Relaxed structures: Ba4SbTe2Cl

In Ba4SbTe2Cl, one Cl atom in 5 was replaced by F, S or Br. All runs used one cell of 40 atoms, in which the atoms and the lattice relaxed.

Ba4SbTe2Cl (I4/mmm), relaxed in r2SCAN+SOC:
{"group": "I4/mmm", "cell": {"a": 6.968, "c": 14.028}, "sites": [["Ba", "4c", 0, 0.5, 0], ["Ba", "4e", 0, 0, 0.2434], ["Cl", "2b", 0, 0, 0.5], ["Sb", "2a", 0, 0, 0], ["Te", "4d", 0, 0.5, 0.25]]}

Ba4SbTe2Cl (I4/mmm), relaxed in HISS:
{"group": "I4/mmm", "cell": {"a": 6.95, "c": 14.005}, "sites": [["Ba", "4c", 0, 0.5, 0], ["Ba", "4e", 0, 0, 0.2429], ["Cl", "2b", 0, 0, 0.5], ["Sb", "2a", 0, 0, 0], ["Te", "4d", 0, 0.5, 0.25]]}

F substituting for Cl in Ba4SbTe2Cl (I4/mmm), 1 in 5, relaxed in r2SCAN (doubtful: the result may have an error that comes from the set-up or the analysis):
40
Lattice="10.4346 -3.4781 -6.9921 -10.4852 3.4298 -7.0436 3.5018 10.4591 -6.9693" pbc="T T T"
Ba 3.438 10.4 -17.819
Te 3.447 6.931 -17.533
Te -0.035 10.415 -17.533
Ba -0.099 3.425 -14.042
Cl 3.425 3.378 -14.039
Ba 3.447 6.574 -14.032
Sb -0.008 6.949 -14.023
Sb 6.901 6.953 -14
Ba 10.421 7.014 -14.032
Cl -3.569 10.438 -14.041
Ba -0.38 10.403 -14.027
Ba 6.924 -0.028 -10.588
Ba -6.984 6.91 -10.647
Ba -0.002 6.929 -10.602
Te 3.47 6.954 -10.558
Ba 6.943 6.961 -10.605
Te 3.405 -0.026 -10.499
Te -0.004 3.41 -10.499
Te 6.965 3.468 -10.502
Te -3.495 6.93 -10.518
Te -0.011 10.424 -10.549
Ba -3.488 3.434 -10.418
Ba 3.476 3.451 -10.388
Ba 10.453 3.503 -10.403
Ba -3.514 10.427 -10.401
Cl 7.088 0.01 -7.008
Sb -3.482 3.404 -7.007
Ba 6.963 3.363 -6.989
Ba -7.007 3.485 -7.047
Sb 3.52 3.513 -7.002
Ba -3.315 6.907 -7.013
Ba 3.431 6.976 -7.044
Cl 0.001 7.131 -7.022
Ba 3.126 0.032 -6.936
Ba 0.049 3.104 -6.935
F 0.647 0.629 -6.314
Ba 0.024 0.027 -3.65
Te 3.527 -0.012 -3.474
Te -0.003 3.52 -3.477
Sb -0.009 0.001 -0.146

F substituting for Cl in Ba4SbTe2Cl (I4/mmm), 1 in 5, relaxed in PBEsol (doubtful: the result may have an error that comes from the set-up or the analysis):
40
Lattice="10.266 -3.4216 -6.8589 -10.3148 3.3755 -6.9086 3.4448 10.2898 -6.8373" pbc="T T T"
Ba 3.382 10.233 -17.449
Te 3.393 6.819 -17.197
Te -0.034 10.25 -17.196
Cl 3.35 3.32 -13.768
Ba -0.091 3.372 -13.772
Ba 3.392 6.457 -13.765
Sb -0.006 6.842 -13.755
Ba 10.254 6.906 -13.763
Ba -0.388 10.238 -13.761
Cl -3.519 10.293 -13.771
Sb 6.792 6.839 -13.732
Ba 6.813 -0.027 -10.36
Ba -6.871 6.797 -10.414
Ba -0.001 6.819 -10.374
Te 3.413 6.843 -10.356
Ba 6.83 6.847 -10.371
Te 3.354 -0.026 -10.296
Te -0.003 3.359 -10.296
Te 6.853 3.412 -10.301
Te -3.439 6.819 -10.317
Te -0.009 10.256 -10.349
Ba -3.433 3.38 -10.248
Ba 3.421 3.395 -10.22
Ba 10.285 3.447 -10.233
Ba -3.457 10.257 -10.233
Cl 6.988 0.01 -6.871
Ba 6.853 3.285 -6.856
Ba -6.893 3.43 -6.91
Sb -3.425 3.356 -6.873
Sb 3.466 3.457 -6.87
Ba -3.237 6.799 -6.879
Ba 3.374 6.865 -6.908
Cl 0.007 7.038 -6.886
Ba 3.072 0.025 -6.81
Ba 0.045 3.048 -6.811
F 0.629 0.609 -6.218
Ba 0.018 0.021 -3.6
Te 3.467 -0.014 -3.409
Te -0.004 3.462 -3.413
Sb -0.007 0.003 -0.142

F substituting for Cl in Ba4SbTe2Cl (I4/mmm), 1 in 5, relaxed in HSE06 (doubtful: the result may have an error that comes from the set-up or the analysis):
40
Lattice="10.4165 -3.4723 -6.9933 -10.4653 3.426 -7.0433 3.4941 10.4391 -6.9715" pbc="T T T"
Ba 3.432 10.382 -17.837
Te 3.441 6.922 -17.532
Te -0.032 10.398 -17.531
Ba -0.098 3.418 -14.046
Cl 3.401 3.379 -14.045
Ba 3.44 6.56 -14.032
Sb -0.009 6.938 -14.023
Sb 6.886 6.94 -14.001
Ba 10.403 7 -14.036
Cl -3.553 10.43 -14.046
Ba -0.382 10.385 -14.027
Ba -6.97 6.901 -10.66
Ba 6.912 -0.027 -10.604
Ba -0.002 6.917 -10.619
Te 3.464 6.939 -10.561
Ba 6.932 6.948 -10.619
Te -0.013 10.406 -10.553
Te 3.397 -0.025 -10.499
Te -0.004 3.402 -10.497
Te 6.952 3.462 -10.504
Te -3.487 6.918 -10.518
Ba -3.48 3.429 -10.4
Ba 3.469 3.444 -10.373
Ba 10.434 3.497 -10.386
Ba -3.509 10.409 -10.387
Sb 3.486 10.438 -7.122
Cl 7.095 0.012 -7.016
Ba 6.95 3.341 -6.99
Sb -3.475 3.399 -7.006
Ba -6.994 3.489 -7.049
Sb 3.511 3.503 -7.002
Ba -3.287 6.897 -7.013
Ba 3.428 6.962 -7.046
Cl -0.003 7.139 -7.028
Ba 3.107 0.027 -6.935
Ba 0.046 3.084 -6.934
F 0.637 0.619 -6.324
Ba 0.023 0.026 -3.634
Te 3.522 -0.011 -3.475
Te -0.003 3.515 -3.48

F substituting for Cl in Ba4SbTe2Cl (I4/mmm), 1 in 5, relaxed in HISS (doubtful: the result may have an error that comes from the set-up or the analysis):
40
Lattice="10.4093 -3.4701 -6.9825 -10.4586 3.4235 -7.0331 3.4914 10.4312 -6.9607" pbc="T T T"
Ba 3.427 10.373 -17.808
Te 3.438 6.915 -17.507
Te -0.035 10.391 -17.505
Ba -0.091 3.416 -14.025
Cl 3.377 3.372 -14.027
Ba 3.436 6.55 -14.012
Sb -0.01 6.933 -14.002
Sb 6.881 6.933 -13.98
Ba 10.398 6.999 -14.015
Cl -3.557 10.43 -14.027
Ba -0.388 10.378 -14.006
Ba 6.908 -0.027 -10.58
Ba -6.967 6.894 -10.638
Ba -0.001 6.913 -10.596
Ba 6.926 6.943 -10.596
Te 3.394 -0.026 -10.483
Te -0.004 3.399 -10.482
Te 6.948 3.459 -10.488
Te -3.485 6.912 -10.502
Te 3.461 6.932 -10.545
Te -0.016 10.399 -10.537
Ba -3.477 3.427 -10.391
Ba 3.467 3.44 -10.363
Ba 10.427 3.495 -10.377
Ba -3.507 10.401 -10.378
Sb 3.482 10.429 -7.111
Cl 7.098 0.01 -7.008
Ba 6.946 3.331 -6.979
Sb -3.473 3.398 -6.996
Ba -6.99 3.489 -7.039
Sb 3.508 3.497 -6.992
Ba -3.272 6.893 -7.003
Ba 3.431 6.958 -7.036
Cl -0.002 7.144 -7.019
Ba 3.105 0.025 -6.924
Ba 0.046 3.082 -6.923
F 0.634 0.615 -6.3
Ba 0.023 0.025 -3.636
Te 3.52 -0.012 -3.47
Te -0.004 3.513 -3.476

S substituting for Cl in Ba4SbTe2Cl (I4/mmm), 1 in 5, relaxed in r2SCAN:
{"group": "I4/m", "cell": {"a": 15.579, "c": 13.964}, "sites": [["Ba", "4c", 0, 0.5, 0], ["Ba", "4e", 0, 0, 0.254], ["Ba", "8h", 0.0931, 0.8136, 0.5], ["Ba", "8h", 0.1012, 0.8012, 0], ["Ba", "16i", 0.1, 0.2999, 0.2528], ["Cl", "8h", 0.0933, 0.297, 0], ["S", "2b", 0, 0, 0.5], ["Sb", "2a", 0, 0, 0], ["Sb", "8h", 0.1002, 0.3008, 0.5], ["Te", "4d", 0, 0.5, 0.25], ["Te", "16i", 0.1004, 0.7994, 0.2496]]}

S substituting for Cl in Ba4SbTe2Cl (I4/mmm), 1 in 5, relaxed in PBEsol:
{"group": "I4/m", "cell": {"a": 15.318, "c": 13.704}, "sites": [["Ba", "4c", 0, 0.5, 0], ["Ba", "4e", 0, 0, 0.2555], ["Ba", "8h", 0.0934, 0.8133, 0.5], ["Ba", "8h", 0.101, 0.801, 0], ["Ba", "16i", 0.0999, 0.2999, 0.2506], ["Cl", "8h", 0.0924, 0.2968, 0], ["S", "2b", 0, 0, 0.5], ["Sb", "2a", 0, 0, 0], ["Sb", "8h", 0.1, 0.3007, 0.5], ["Te", "4d", 0, 0.5, 0.25], ["Te", "16i", 0.1005, 0.7994, 0.2497]]}

Br substituting for Cl in Ba4SbTe2Cl (I4/mmm), 1 in 5, relaxed in r2SCAN:
{"group": "I4/m", "cell": {"a": 15.596, "c": 14.056}, "sites": [["Ba", "4c", 0, 0.5, 0], ["Ba", "4e", 0, 0, 0.2424], ["Ba", "8h", 0.099, 0.7996, 0], ["Ba", "8h", 0.1019, 0.7963, 0.5], ["Ba", "16i", 0.0998, 0.2999, 0.2574], ["Br", "2b", 0, 0, 0.5], ["Cl", "8h", 0.0998, 0.2999, 0], ["Sb", "2a", 0, 0, 0], ["Sb", "8h", 0.1, 0.3003, 0.5], ["Te", "4d", 0, 0.5, 0.25], ["Te", "16i", 0.1002, 0.7998, 0.2499]]}

Br substituting for Cl in Ba4SbTe2Cl (I4/mmm), 1 in 5, relaxed in PBEsol:
{"group": "I4/m", "cell": {"a": 15.337, "c": 13.788}, "sites": [["Ba", "4c", 0, 0.5, 0], ["Ba", "4e", 0, 0, 0.2444], ["Ba", "8h", 0.0989, 0.7995, 0], ["Ba", "8h", 0.102, 0.7963, 0.5], ["Ba", "16i", 0.0998, 0.2999, 0.2551], ["Br", "2b", 0, 0, 0.5], ["Cl", "8h", 0.0997, 0.2999, 0], ["Sb", "2a", 0, 0, 0], ["Sb", "8h", 0.1, 0.3002, 0.5], ["Te", "4d", 0, 0.5, 0.25], ["Te", "16i", 0.1002, 0.7998, 0.2499]]}

Br substituting for Cl in Ba4SbTe2Cl (I4/mmm), 1 in 5, relaxed in r2SCAN+SOC:
{"group": "I4/m", "cell": {"a": 15.593, "c": 14.054}, "sites": [["Ba", "4c", 0, 0.5, 0], ["Ba", "4e", 0, 0, 0.2424], ["Ba", "8h", 0.099, 0.7996, 0], ["Ba", "8h", 0.1019, 0.7963, 0.5], ["Ba", "16i", 0.0998, 0.2999, 0.2574], ["Br", "2b", 0, 0, 0.5], ["Cl", "8h", 0.0998, 0.2999, 0], ["Sb", "2a", 0, 0, 0], ["Sb", "8h", 0.1, 0.3003, 0.5], ["Te", "4d", 0, 0.5, 0.25], ["Te", "16i", 0.1002, 0.7998, 0.2499]]}

Br substituting for Cl in Ba4SbTe2Cl (I4/mmm), 1 in 5, relaxed in HSE06:
{"group": "I4/m", "cell": {"a": 15.566, "c": 14.056}, "sites": [["Ba", "4c", 0, 0.5, 0], ["Ba", "4e", 0, 0, 0.2416], ["Ba", "8h", 0.0989, 0.7995, 0], ["Ba", "8h", 0.102, 0.7963, 0.5], ["Ba", "16i", 0.0998, 0.2999, 0.2584], ["Br", "2b", 0, 0, 0.5], ["Cl", "8h", 0.0999, 0.3001, 0], ["Sb", "2a", 0, 0, 0], ["Sb", "8h", 0.1, 0.3003, 0.5], ["Te", "4d", 0, 0.5, 0.25], ["Te", "16i", 0.1002, 0.7998, 0.2499]]}

Br substituting for Cl in Ba4SbTe2Cl (I4/mmm), 1 in 5, relaxed in HISS:
{"group": "I4/m", "cell": {"a": 15.552, "c": 14.031}, "sites": [["Ba", "4c", 0, 0.5, 0], ["Ba", "4e", 0, 0, 0.2421], ["Ba", "8h", 0.0988, 0.7995, 0], ["Ba", "8h", 0.102, 0.7963, 0.5], ["Ba", "16i", 0.0998, 0.2999, 0.2579], ["Br", "2b", 0, 0, 0.5], ["Cl", "8h", 0.0999, 0.3001, 0], ["Sb", "2a", 0, 0, 0], ["Sb", "8h", 0.1, 0.3003, 0.5], ["Te", "4d", 0, 0.5, 0.25], ["Te", "16i", 0.1002, 0.7998, 0.2499]]}
